Computed properties of YRe2SiB (Cmcm)

This crystal was built from YRe2SiC (Cmcm) by replacing C by B.

How was it computed?
PBEsol: plane-wave DFT (VASP), gave the structure
MACE-MPA-0: machine-learned potential, relaxed for itself
RPBE: plane-wave DFT (GPAW), relaxed for itself

Computing times, on virtual CPUs of a shared server
Method | k-points | One run
PBEsol (VASP) | 9×9×5 | not given
RPBE (GPAW) | 9×9×5 | 2.8 min on 8 CPUs
r2SCAN+rVV10 (VASP) | 9×9×5 | not given
MACE-MPA-0 | n/a | under 1 s on 1 CPU
One run is the wall time to compute the 10-atom cell from scratch, at fixed geometry with those k-points, plus any analysis of its bands, orbitals and charges, which differs between methods.

The density of states is a broadened average over interpolated bands, and can be 20% or more from the value at the Fermi level itself.

Where are the atoms?
The crystal is orthorhombic, Cmcm (No. 63), with a = 4.006 Å, b = 10.726 Å, c = 7.363 Å. Its sites are B 4a (0, 0, 0); Si 4c (0, 0.2553, 1/4); Y 4c (0, 0.5373, 1/4); Re 8f (0, 0.1839, 0.566).

What does the calculation predict?
Method | Formation energy (eV/atom) | Volume per atom (Å³) | Bulk modulus (GPa) | Density of states within 0.4 eV of E_F (states/eV per atom)
PBEsol | −0.452 | 15.82 | n/a | 0.51
MACE-MPA-0 | −0.484 | 16.25 | 172 | n/a
RPBE | −0.436 | 16.42 | n/a | 0.54

It has no band gap in PBEsol, and the states at the Fermi level are mainly Re d.

What is known of its stability?
At 0 K, MACE-MPA-0 finds no imaginary vibration in a supercell of 80 atoms.